Crystal record: LaRuIrGa2 (I-4m2)

The starting structure is a calculated one from the Alexandria database (agm005020091).

Method
Structure relaxed by r2SCAN in our DFT code. Relaxed separately: the hybrid HSE06 (our DFT code).

Computing times, on virtual CPUs of a shared AMD EPYC server
Method | k-points | One run
r2SCAN (our DFT code) | 9×9×9 | 55 s on 1 CPU
r2SCAN+SOC (our DFT code) | 9×9×9 | 2.1 min on 1 CPU
HSE06 (our DFT code) | 7×7×7 | 55 s on 4 CPUs
PBEsol+DMFT (w2dynamics) | 10×10×10 | not given
One run is the wall time to compute the 5-atom cell from scratch, at fixed geometry with those k-points, plus any analysis of its bands, orbitals and charges, which differs between methods. DMFT's k-points and times are for primitive cells, which can have fewer atoms, and one run covers its bands and all the iterations of its loop.

The plasma energy is the unscreened one, from the bands' slopes on the Fermi surface, which was sampled on a fine grid of its own, and not on the k-mesh. It is not the plasmon's energy, which is shifted by transitions between bands. Among metals that have been measured, Drude fits to optical data mostly come within 10% of such values for simple and noble metals. They are up to about 40% lower for transition metals and their compounds, and lower still for strongly correlated ones. The mean over directions is a root mean square. Spin-orbit coupling can matter with Ir: in tests on metals with 5d elements, it lowered the plasma energy by 5% typically and 17% at most. The resistivity is only the part that phonons cause in a perfect, ordered crystal, by the Boltzmann equation with harmonic phonons and no thermal expansion. In tests, half of 74 compounds measured 1.1 to 2 times r2SCAN's value, or 1.2 to 2.1 times PBEsol's, in part from their defects. A quarter measured more, carbides often several times as much, and a few about a third less than was computed. Spin-orbit coupling is left out, and can matter with Ir: in tests with Ta, W, Re, Ir and Pt, leaving it out put the resistivity 4 to 36% low. The mean over directions is the inverse of the mean conductivity, and is near a polycrystal's value. HSE06 tends to make a metal's bands too wide and its moments too large, so a GGA is often nearer to measurement.

Structure
The crystal is tetragonal (I-4m2). Its primitive cell in POSCAR format:
LaRuIrGa2
1.0
-4.4095 0 0
0 4.4095 0
2.2048 -2.2048 -4.8411
Ga Ru La Ir
2 1 1 1
Direct
0.6346 0.6346 0.2693
0.3654 0.3654 0.7307
0.25 0.75 0.5
0 0 0
0.75 0.25 0.5

Stability
At 0 K, r2SCAN finds no imaginary vibration in a supercell of 135 atoms.

Properties
Property | Method and value
Formation energy (eV/atom) | r2SCAN gives −0.681, HSE06 gives −0.740
Volume per atom (Å³) | r2SCAN gives 18.83, HSE06 gives 18.82
Resistivity from phonons at 300 K (mean over directions), in μΩ cm | r2SCAN gives 51.1
Drude plasma energy (mean over directions), in eV | r2SCAN gives 2.33

It has no band gap in r2SCAN. It has none in HSE06 either. Local-orbital BLYP in the program SIESTA disagrees on the volume per atom, giving 20.31 Å³. Dynamical mean-field theory (PBEsol+DMFT in w2dynamics; U = 4.7 eV and J = 0.62 eV on Ru d; no 4f states) describes the paramagnet at 600 K. Such results depend on U and J. The paramagnet is a Fermi liquid. It has a mass enhancement of 1.1 and no large unscreened d moment.